Triclinic KLa2TaS4O2 from first principles

KLa2TaS4O2 was derived from NaLa2TaO6 (R3) by replacing 66.7% of the O by S in an ordered pattern, then replacing Na by K.

Method
r2SCAN: meta-GGA DFT (our DFT code), gave the structure
HSE06: hybrid DFT (our DFT code), at the r2SCAN geometry
PBEsol: plane-wave DFT (our DFT code), relaxed for itself

Computing times, on virtual CPUs of a shared AMD EPYC server
Method | k-points | One run
r2SCAN (our DFT code) | 5×6×5 | 97 s on 1 CPU
PBEsol (our DFT code) | 5×6×5 | 1.9 min on 1 CPU
r2SCAN+D3(BJ)-ATM (our DFT code) | 5×6×5 | 58 s on 1 CPU
DD-r2SCANH (our DFT code) | 3×3×3 | 76 s on 1 CPU
HSE06 (our DFT code) | 3×3×3 | 66 s on 1 CPU
One run is the wall time to compute the 10-atom cell from scratch, at fixed geometry with those k-points, plus any analysis of its bands, orbitals and charges, which differs between methods. One run of DD-r2SCANH (our DFT code) leaves out the run for its permittivity. Semilocal runs correct the energies, forces and stresses of HSE06 (our DFT code) for a coarse k-mesh, and a single run's time leaves them out.

The formation energy's elemental references include the S8 molecule. A static permittivity above about 25 can be sensitive to the pseudopotential for Ta. Programs then differ by 10 to 40%, and two that agree can share an error. The HSE06 k-mesh is coarse, which can put its gap about 0.05 eV off.

Properties
Property | Method and value
Band gap (eV) | r2SCAN gives 1.82, HSE06 gives 2.41, PBEsol gives 1.45
Formation energy (eV/atom) | r2SCAN gives −2.410, PBEsol gives −2.170
Volume per atom (Å³) | r2SCAN gives 22.97, PBEsol gives 22.28
Mean static permittivity | r2SCAN gives 27.3, PBEsol gives 27.6

In r2SCAN the gap is indirect; the valence edge is mainly S p; the conduction edge is mainly Ta d. LDA in the program GPAW has no result, as it didn't converge within the allowed steps.

Stability
At 0 K, r2SCAN finds no imaginary vibration at the zone centre.

Structure
data_KLa2TaS4O2
_symmetry_space_group_name_H-M 'P-1'
_symmetry_Int_Tables_number 2
_cell_length_a 5.971
_cell_length_b 6.717
_cell_length_c 6.913
_cell_angle_alpha 102.33
_cell_angle_beta 110.46
_cell_angle_gamma 108.34
loop_
_atom_site_label
_atom_site_fract_x
_atom_site_fract_y
_atom_site_fract_z
S1 0.1357 0.393 0.3302
S2 0.3875 0.8716 0.1917
O1 0.7799 0.6156 0.0961
K1 0 0 0.5
La1 0.5302 0.3262 0.1901
Ta1 0 0.5 0